Relaxed structures: KHBrI

In KHBrI, every K atom was replaced by Na or Cs. Each began in the structure of KHBrI, and the atoms and the lattice relaxed within its symmetry.

KHBrI (Pm), relaxed in LDA (our DFT code):
{"group": "Pm", "cell": {"a": 4.528, "b": 4.486, "c": 6.648, "beta": 101.45}, "sites": [["Br", "1b", 0.081, 0.5, 0.6485], ["H", "1b", 0.8346, 0.5, 0.4469], ["I", "1b", 0.5305, 0.5, 0.1645], ["K", "1a", 0.9684, 0, 0.9746]]}

NaHBrI (Pm), unstable to distortion according to a learned potential, relaxed in PBEsol (VASP):
{"group": "Pm", "cell": {"a": 4.371, "b": 4.23, "c": 6.653, "beta": 99.58}, "sites": [["Br", "1b", 0.0541, 0.5, 0.6539], ["H", "1b", 0.819, 0.5, 0.453], ["I", "1b", 0.5489, 0.5, 0.1486], ["Na", "1a", 0.9925, 0, 0.979]]}

CsHBrI (Pm), relaxed in PBEsol (VASP):
{"group": "Pm", "cell": {"a": 5.662, "b": 4.888, "c": 6.022, "beta": 101.02}, "sites": [["Br", "1b", 0.6062, 0.5, 0.0312], ["Cs", "1a", 0.1034, 0, 0.0454], ["H", "1b", 0.4052, 0.5, 0.7932], ["I", "1b", 0.1197, 0.5, 0.5447]]}

CsHBrI (Pm), relaxed in LDA (our DFT code):
{"group": "Pm", "cell": {"a": 5.389, "b": 4.737, "c": 5.916, "beta": 100.06}, "sites": [["Br", "1b", 0.6111, 0.5, 0.035], ["Cs", "1a", 0.1097, 0, 0.047], ["H", "1b", 0.4014, 0.5, 0.789], ["I", "1b", 0.1123, 0.5, 0.5434]]}
